Relaxed structures: MnFeNi6

A uniaxial stress strained MnFeNi6 along [001]. Positive strain is tensile. The atoms and the rest of the lattice relaxed, so that the only stress is the imposed one.

MnFeNi6 (P4/mmm), spin-polarized, relaxed in LDA (VASP):
{"group": "P4/mmm", "cell": {"a": 4.891, "c": 3.455}, "sites": [["Fe", "1a", 0, 0, 0], ["Mn", "1c", 0.5, 0.5, 0], ["Ni", "2f", 0, 0.5, 0], ["Ni", "4k", 0.2482, 0.2482, 0.5]]}

MnFeNi6 (P4/mmm), +1% uniaxial strain along [001], spin-polarized, relaxed in LDA (VASP):
{"group": "P4/mmm", "cell": {"a": 4.874, "c": 3.49}, "sites": [["Fe", "1a", 0, 0, 0], ["Mn", "1c", 0.5, 0.5, 0], ["Ni", "2f", 0, 0.5, 0], ["Ni", "4k", 0.2482, 0.2482, 0.5]]}

MnFeNi6 (P4/mmm), +2% uniaxial strain along [001], spin-polarized, relaxed in LDA (VASP):
{"group": "P4/mmm", "cell": {"a": 4.858, "c": 3.524}, "sites": [["Fe", "1a", 0, 0, 0], ["Mn", "1c", 0.5, 0.5, 0], ["Ni", "2f", 0, 0.5, 0], ["Ni", "4k", 0.2483, 0.2483, 0.5]]}

MnFeNi6 (P4/mmm), +3% uniaxial strain along [001], spin-polarized, relaxed in LDA (VASP):
{"group": "P4/mmm", "cell": {"a": 4.842, "c": 3.559}, "sites": [["Fe", "1a", 0, 0, 0], ["Mn", "1c", 0.5, 0.5, 0], ["Ni", "2f", 0, 0.5, 0], ["Ni", "4k", 0.2484, 0.2484, 0.5]]}

MnFeNi6 (P4/mmm), +3% uniaxial strain along [001], other dimensions held, spin-polarized, relaxed in LDA (VASP):
{"group": "P4/mmm", "cell": {"a": 4.891, "c": 3.559}, "sites": [["Fe", "1a", 0, 0, 0], ["Mn", "1c", 0.5, 0.5, 0], ["Ni", "2f", 0, 0.5, 0], ["Ni", "4k", 0.2482, 0.2482, 0.5]]}
